Relaxed structures: Ti3Ni2Al

In Ti3Ni2Al, a fraction x of the Ni atoms was replaced by Ag. Every composition used one cell of 12 atoms with 4 of these sites, and the atoms and the lattice relaxed.

Ti6Ni3AgAl2 (I4mm), relaxed in PBEsol:
{"group": "I4mm", "cell": {"a": 3.936, "c": 22.412}, "sites": [["Ag", "2a", 0, 0, 0.0806], ["Al", "2a", 0, 0, 0.2533], ["Al", "2a", 0, 0, 0.7532], ["Ni", "2a", 0, 0, 0.4171], ["Ni", "2a", 0, 0, 0.5706], ["Ni", "2a", 0, 0, 0.922], ["Ti", "4b", 0, 0.5, 0.1644], ["Ti", "4b", 0, 0.5, 0.3437], ["Ti", "4b", 0, 0.5, 0.4935]]}

Ti6Ni3AgAl2 (I4mm), relaxed in r2SCAN+rVV10:
{"group": "I4mm", "cell": {"a": 3.997, "c": 22.089}, "sites": [["Ag", "2a", 0, 0, 0.0804], ["Al", "2a", 0, 0, 0.2534], ["Al", "2a", 0, 0, 0.7533], ["Ni", "2a", 0, 0, 0.4178], ["Ni", "2a", 0, 0, 0.5667], ["Ni", "2a", 0, 0, 0.9253], ["Ti", "4b", 0, 0.5, 0.1643], ["Ti", "4b", 0, 0.5, 0.3439], ["Ti", "4b", 0, 0.5, 0.4933]]}

Ti3NiAgAl (I4/mmm), relaxed in PBEsol:
{"group": "I4/mmm", "cell": {"a": 3.939, "c": 23.26}, "sites": [["Ag", "4e", 0, 0, 0.3341], ["Al", "2a", 0, 0, 0], ["Al", "2b", 0, 0, 0.5], ["Ni", "4e", 0, 0, 0.1778], ["Ti", "4d", 0, 0.5, 0.25], ["Ti", "8g", 0, 0.5, 0.085]]}

Ti3NiAgAl (I4/mmm), relaxed in r2SCAN+rVV10:
{"group": "I4/mmm", "cell": {"a": 3.992, "c": 23.051}, "sites": [["Ag", "4e", 0, 0, 0.3341], ["Al", "2a", 0, 0, 0], ["Al", "2b", 0, 0, 0.5], ["Ni", "4e", 0, 0, 0.1809], ["Ti", "4d", 0, 0.5, 0.25], ["Ti", "8g", 0, 0.5, 0.0849]]}

Ti6NiAg3Al2 (I4mm), relaxed in PBEsol:
{"group": "I4mm", "cell": {"a": 3.956, "c": 23.866}, "sites": [["Ag", "2a", 0, 0, 0.0866], ["Ag", "2a", 0, 0, 0.4179], ["Ag", "2a", 0, 0, 0.9189], ["Al", "2a", 0, 0, 0.248], ["Al", "2a", 0, 0, 0.7479], ["Ni", "2a", 0, 0, 0.5776], ["Ti", "4b", 0, 0.5, 0.0064], ["Ti", "4b", 0, 0.5, 0.1652], ["Ti", "4b", 0, 0.5, 0.33]]}

Ti6NiAg3Al2 (I4mm), relaxed in r2SCAN+rVV10:
{"group": "I4mm", "cell": {"a": 3.978, "c": 23.957}, "sites": [["Ag", "2a", 0, 0, 0.0869], ["Ag", "2a", 0, 0, 0.4181], ["Ag", "2a", 0, 0, 0.919], ["Al", "2a", 0, 0, 0.248], ["Al", "2a", 0, 0, 0.7479], ["Ni", "2a", 0, 0, 0.5763], ["Ti", "4b", 0, 0.5, 0.0067], ["Ti", "4b", 0, 0.5, 0.1655], ["Ti", "4b", 0, 0.5, 0.3297]]}

Ti3Ag2Al (P4/mmm), spin-polarized, relaxed in r2SCAN:
{"group": "P4/mmm", "cell": {"a": 2.856, "c": 12.322}, "sites": [["Ag", "2h", 0.5, 0.5, 0.1692], ["Al", "1d", 0.5, 0.5, 0.5], ["Ti", "1a", 0, 0, 0], ["Ti", "2g", 0, 0, 0.3403]]}

Ti3Ag2Al (P4/mmm), spin-polarized, relaxed in PBEsol:
{"group": "P4/mmm", "cell": {"a": 2.821, "c": 12.15}, "sites": [["Ag", "2h", 0.5, 0.5, 0.1689], ["Al", "1d", 0.5, 0.5, 0.5], ["Ti", "1a", 0, 0, 0], ["Ti", "2g", 0, 0, 0.3401]]}

Ti3Ag2Al (P4/mmm), spin-polarized, relaxed in r2SCAN+rVV10:
{"group": "P4/mmm", "cell": {"a": 2.846, "c": 12.279}, "sites": [["Ag", "2h", 0.5, 0.5, 0.1689], ["Al", "1d", 0.5, 0.5, 0.5], ["Ti", "1a", 0, 0, 0], ["Ti", "2g", 0, 0, 0.3397]]}
